Cubic CoZnMn4O8 from first principles

The starting structure is that of CoZnFe4O8 (F-43m), with Fe replaced by Mn.

Method
VASP relaxed the atoms and the lattice in PBE+U, with PBE PAW potentials (O, Mn_pv, Co, Zn), a 520 eV cutoff, Gaussian smearing of 0.05 eV, U = 3.9 eV on Mn d, U = 3.32 eV on Co d and 5×5×5 k-points along the computed cell's own vectors. r2SCAN was run once at that geometry, with no U, from the same starting spins. The spins are collinear and spin–orbit coupling is left out, so no moment has an orbital part. An atom's moment is the part within a sphere round it, so the atoms' moments needn't add up to the cell's. In a test, such moments on V to Ni lay typically 0.2 to 0.4 μB from measured ordered moments. In a test, a search of spin orders like the one below ended with antiparallel spins for three in four known antiferromagnets, and with parallel ones for seven in eight ferromagnets.

Computing times, on virtual CPUs of a shared server
Method | k-points | Work | Runs | Total CPU time
PBE+U (VASP) | 5×5×5 | 1 cell of 14 atoms, relaxed | 17 | 4.9 h
r2SCAN (VASP) | 5×5×5 | 1 cell of 14 atoms, fixed geometry | 1 | 22 min
A total includes any relaxation, mostly from another method's geometry, and further runs for band edges, spin states, other properties or references, whose cells and meshes can differ.

A machine-learned potential finds that the relaxed structure, once disturbed, distorts and gains about 49 meV per atom or more. In a metal, r2SCAN tends to overstate moments. The PBE+U formation energy is against the pure elements, each relaxed by the same method but with no U on Mn or Co. It includes the fitted corrections of Wang et al. (2021) that the Materials Project uses: −0.687 eV for each O, −1.668 eV for each Mn and −1.638 eV for each Co. In a test on known compounds, such values lay typically 0.05 eV per atom from measured enthalpies, and over 0.18 in one case of ten. It doesn't show whether the crystal is stable against other compounds.

Structure
The crystal is cubic, F-43m (No. 216), with a = 8.572 Å. These and the sites are of the conventional cell, and the computed one has 14 atoms.

Element | Site | Position | Spin moment in PBE+U (μB) | Spin moment in r2SCAN (μB)
O | 16e | 0.1355, 0.1355, 0.8645 | −0.10 | 0.00
O | 16e | 0.1153, 0.1153, 0.3847 | −0.15 | −0.10
Mn | 16e | 0.1250, 0.1250, 0.6250 | 4.08 | 3.88
Co | 4c | 1/4, 1/4, 1/4 | −2.67 | −2.62
Zn | 4a | 0, 0, 0 | 0.04 | 0.05

Results
Property | Method and value
Net spin moment of the 14-atom cell | PBE+U gives 13.00 μB, r2SCAN gives 13.00 μB
Formation energy | PBE+U gives −1.848 eV/atom
Volume | PBE+U gives 11.25 Å³ per atom

In PBE+U the state given has antiparallel spins that don't cancel, and no gap or one of under 0.1 eV. Its spins started with sizes of 5 μB on Mn and 0.6 μB on Co. The crystal was first relaxed from a start with parallel spins, and two other patterns of signs were then tried at that geometry. The lower lay 54 meV per atom of Co or Mn below the first state, so it was relaxed in its turn and is the one given. The first had parallel spins, with a net moment of 19.00 μB for this cell. An order that wasn't tried may lie lower. The relaxation kept the symmetry of the atoms and their starting spins. Any distortions of under 0.02 Å were then averaged out.